Crystal record: Mo2NiCo (P3m1)

This crystal was derived from Mo2RuCo (P3m1; itself made from Ru by substitution) by replacing Ru by Ni.

The geometry is from r2SCAN (VASP, 500 eV cutoff) under symmetry constraints. Values from PBEsol (VASP) and the machine-learned potential MACE-MPA-0 follow a separate relaxation.

Computing times, on virtual CPUs of a shared AMD EPYC server
Method | k-points | One run
r2SCAN (VASP) | 17×17×5 | 3.1 min on 6 CPUs
PBEsol (VASP) | 17×17×5 | 3.7 min on 2 CPUs
MACE-MPA-0 | n/a | under 1 s on 1 CPU
One run is the wall time to compute the 4-atom cell from scratch, at fixed geometry with those k-points, plus any analysis of its bands, orbitals and charges, which differs between methods.

A machine-learned potential finds that this structure, once disturbed, distorts and gains at least 138 meV per atom. r2SCAN tends to overstate a metal's moments. The density of states is a broadened average over interpolated bands, and can be 20% or more from the value at the Fermi level itself. Bulk Mo2NiCo was computed with parallel spins. At its relaxed geometry under PBEsol, the lower of two antiparallel starts ends within 15 meV per magnetic atom, so the true order is left open. That test may not hold for r2SCAN, which finds much larger moments.

data_Mo2NiCo
_symmetry_space_group_name_H-M 'P3m1'
_symmetry_Int_Tables_number 156
_cell_length_a 2.685
_cell_length_b 2.685
_cell_length_c 8.605
_cell_angle_alpha 90
_cell_angle_beta 90
_cell_angle_gamma 120
loop_
_atom_site_label
_atom_site_fract_x
_atom_site_fract_y
_atom_site_fract_z
Co1 0.6667 0.3333 0.887
Mo1 0.6667 0.3333 0.3553
Mo2 0.3333 0.6667 0.645
Ni1 0.3333 0.6667 0.1127

Method | Formation energy (eV/atom) | Spin moment per atom (μB) | Volume per atom (Å³) | Density of states at E_F (states/eV per atom)
r2SCAN | 0.300 | 0.39 | 13.43 | 0.92
PBEsol | 0.227 | 0.17 | 13.03 | 0.98
MACE-MPA-0 | 0.227 | n/a | 13.52 | n/a

It has no band gap in r2SCAN, and the states at the Fermi level are mainly Mo d, Ni d and Co d.

At 0 K, MACE-MPA-0 finds it unstable against strain. In r2SCAN it is unstable against its elements.